Crystal record: Ti6RuTeSe (P-62m)

Ti6RuTeSe was derived from Zr6RuTe2 (P-62m) by replacing 50% of the Te by Se in an ordered pattern, then replacing Zr by Ti, then rearranging the Se and Te atoms into a pattern of space group P-62m.

Structure relaxed by r2SCAN in our DFT code. Also run on that structure: the hybrid HSE06 (our DFT code). Relaxed separately: PBEsol (our DFT code).

Computing times, on virtual CPUs of a shared AMD EPYC server
Method | k-points | One run
r2SCAN (our DFT code) | 4×5×5 | 2.2 min on 1 CPU
r2SCAN (GPAW) | 4×5×5 | not given
PBEsol (our DFT code) | 4×5×5 | 62 s on 1 CPU
MS-B86bl (VASP) | 4×5×5 | not given
r2SCAN+SOC (our DFT code) | 4×5×5 | 3.8 min on 4 CPUs
HSE06 (our DFT code) | 4×5×5 | 5.2 min on 8 CPUs
One run is the wall time to compute the 18-atom cell from scratch, at fixed geometry with those k-points, plus any analysis of its bands, orbitals and charges, which differs between methods.

HSE06 tends to make a metal's bands too wide and its moments too large, so a GGA is often nearer to measurement. The density of states is a broadened average over interpolated bands, and can be 20% or more from the value at the Fermi level itself.

Formation energy (eV/atom): r2SCAN gives −0.602, PBEsol gives −0.587
Volume per atom (Å³): r2SCAN gives 16.94, PBEsol gives 16.49
Bulk modulus (GPa): PBEsol gives 140
Density of states within 0.4 eV of E_F (states/eV per atom): r2SCAN gives 0.81, HSE06 gives 0.55, PBEsol gives 0.91
Shear modulus (GPa): PBEsol gives 64
Debye temperature from elasticity (K): PBEsol gives 405

It has no band gap in r2SCAN, and the states at the Fermi level are mainly Ti d. It has none in HSE06 either.

At 0 K, PBEsol finds no imaginary vibration at the zone centre.

The crystal is hexagonal (P-62m). Its primitive cell in extended XYZ format, in Å:
18
Lattice="0 0 6.8308 7.1787 0 0 -3.5893 6.2169 0" pbc="T T T"
Ti -0.657 6.073 0.1
Ti -0.657 6.073 3.315
Ti 2.123 3.534 0.1
Ti 2.123 3.534 3.315
Ti 5.712 2.396 0.1
Ti 5.712 2.396 3.315
Ti 1.696 6.073 1.708
Ti 1.864 6.073 5.123
Ti 0.947 1.496 1.708
Ti 0.863 1.351 5.123
Ti 4.536 4.434 1.708
Ti 4.452 4.579 5.123
Ru 3.589 6.073 0.133
Ru 3.589 6.073 3.282
Se 0 4.001 1.708
Se 3.589 1.929 1.708
Te 0 4.001 5.123
Te 3.589 1.929 5.123